Relaxed structures: CdSnPAs

In CdSnPAs, every Cd atom was replaced by Mg or Zn. Each began in the structure of CdSnPAs, and the atoms and the lattice relaxed within its symmetry.

CdSnPAs (R3m), relaxed in r2SCAN+D3(BJ)-ATM (our DFT code):
{"group": "R3m", "cell": {"a": 4.238, "c": 20.674}, "sites": [["As", "3a", 0, 0, 0.1344], ["Cd", "3a", 0, 0, 0.0005], ["P", "3a", 0, 0, 0.6407], ["Sn", "3a", 0, 0, 0.5221]]}

CdSnPAs (R3m), relaxed in r2SCAN-L (VASP):
{"group": "R3m", "cell": {"a": 4.27, "c": 20.841}, "sites": [["As", "3a", 0, 0, 0.1348], ["Cd", "3a", 0, 0, 0.0002], ["P", "3a", 0, 0, 0.6404], ["Sn", "3a", 0, 0, 0.5224]]}

CdSnPAs (R3m), relaxed in HSE06 (our DFT code):
{"group": "R3m", "cell": {"a": 4.252, "c": 20.848}, "sites": [["As", "3a", 0, 0, 0.1351], ["Cd", "3a", 0, 0, 0.0003], ["P", "3a", 0, 0, 0.6399], ["Sn", "3a", 0, 0, 0.5224]]}

CdSnPAs (R3m), relaxed in LDA (SIESTA):
{"group": "R3m", "cell": {"a": 4.215, "c": 20.43}, "sites": [["As", "3a", 0, 0, 0.1331], ["Cd", "3a", 0, 0, 0.9999], ["P", "3a", 0, 0, 0.6427], ["Sn", "3a", 0, 0, 0.522]]}

MgSnPAs (R3m), relaxed in r2SCAN (our DFT code) (doubtful):
{"group": "R3m", "cell": {"a": 4.209, "c": 20.701}, "sites": [["As", "3a", 0, 0, 0.1335], ["Mg", "3a", 0, 0, 0.0008], ["P", "3a", 0, 0, 0.6406], ["Sn", "3a", 0, 0, 0.5227]]}

MgSnPAs (R3m), relaxed in PBEsol (our DFT code):
{"group": "R3m", "cell": {"a": 4.204, "c": 20.559}, "sites": [["As", "3a", 0, 0, 0.8669], ["Mg", "3a", 0, 0, 0.9998], ["P", "3a", 0, 0, 0.3583], ["Sn", "3a", 0, 0, 0.4772]]}

MgSnPAs (R3m), relaxed in r2SCAN-L (VASP):
{"group": "R3m", "cell": {"a": 4.202, "c": 20.648}, "sites": [["As", "3a", 0, 0, 0.133], ["Mg", "3a", 0, 0, 0.0007], ["P", "3a", 0, 0, 0.6412], ["Sn", "3a", 0, 0, 0.5229]]}

MgSnPAs (R3m), relaxed in HSE06 (our DFT code):
{"group": "R3m", "cell": {"a": 4.203, "c": 20.728}, "sites": [["As", "3a", 0, 0, 0.8661], ["Mg", "3a", 0, 0, 0.9994], ["P", "3a", 0, 0, 0.3596], ["Sn", "3a", 0, 0, 0.4772]]}

MgSnPAs (R3m), relaxed in LDA (SIESTA):
{"group": "R3m", "cell": {"a": 4.201, "c": 20.422}, "sites": [["As", "3a", 0, 0, 0.8673], ["Mg", "3a", 0, 0, 0.0002], ["P", "3a", 0, 0, 0.3575], ["Sn", "3a", 0, 0, 0.4773]]}

ZnSnPAs (R3m), relaxed in r2SCAN+D3(BJ)-ATM (our DFT code):
{"group": "R3m", "cell": {"a": 4.045, "c": 20.02}, "sites": [["As", "3a", 0, 0, 0.1293], ["P", "3a", 0, 0, 0.6459], ["Sn", "3a", 0, 0, 0.5228], ["Zn", "3a", 0, 0, 0.9997]]}

ZnSnPAs (R3m), relaxed in r2SCAN-L (VASP):
{"group": "R3m", "cell": {"a": 4.065, "c": 20.19}, "sites": [["As", "3a", 0, 0, 0.8703], ["P", "3a", 0, 0, 0.3541], ["Sn", "3a", 0, 0, 0.4768], ["Zn", "3a", 0, 0, 0.0011]]}

ZnSnPAs (R3m), relaxed in LDA (SIESTA):
{"group": "R3m", "cell": {"a": 4.033, "c": 19.907}, "sites": [["As", "3a", 0, 0, 0.1284], ["P", "3a", 0, 0, 0.6474], ["Sn", "3a", 0, 0, 0.5232], ["Zn", "3a", 0, 0, 0.9987]]}

MgSnPAs (R3m), held on the lattice of CdSnPAs, relaxed in r2SCAN (our DFT code):
{"group": "R3m", "cell": {"a": 4.255, "c": 20.789}, "sites": [["As", "3a", 0, 0, 0.134], ["Mg", "3a", 0, 0, 0.0004], ["P", "3a", 0, 0, 0.6405], ["Sn", "3a", 0, 0, 0.5227]]}

MgSnPAs (R3m), held on the lattice of CdSnPAs, relaxed in PBEsol (our DFT code):
{"group": "R3m", "cell": {"a": 4.233, "c": 20.575}, "sites": [["As", "3a", 0, 0, 0.8666], ["Mg", "3a", 0, 0, 0.0001], ["P", "3a", 0, 0, 0.3582], ["Sn", "3a", 0, 0, 0.4773]]}

MgSnPAs (R3m), held on the lattice of CdSnPAs, relaxed in r2SCAN-L (VASP):
{"group": "R3m", "cell": {"a": 4.27, "c": 20.842}, "sites": [["As", "3a", 0, 0, 0.8662], ["Mg", "3a", 0, 0, 0], ["P", "3a", 0, 0, 0.359], ["Sn", "3a", 0, 0, 0.4771]]}

MgSnPAs (R3m), held on the lattice of CdSnPAs, relaxed in HSE06 (our DFT code):
{"group": "R3m", "cell": {"a": 4.252, "c": 20.849}, "sites": [["As", "3a", 0, 0, 0.8655], ["Mg", "3a", 0, 0, 0.9999], ["P", "3a", 0, 0, 0.3597], ["Sn", "3a", 0, 0, 0.4772]]}

MgSnPAs (R3m), held on the lattice of CdSnPAs, relaxed in LDA (SIESTA):
{"group": "R3m", "cell": {"a": 4.215, "c": 20.427}, "sites": [["As", "3a", 0, 0, 0.1328], ["Mg", "3a", 0, 0, 0.9996], ["P", "3a", 0, 0, 0.6426], ["Sn", "3a", 0, 0, 0.5227]]}
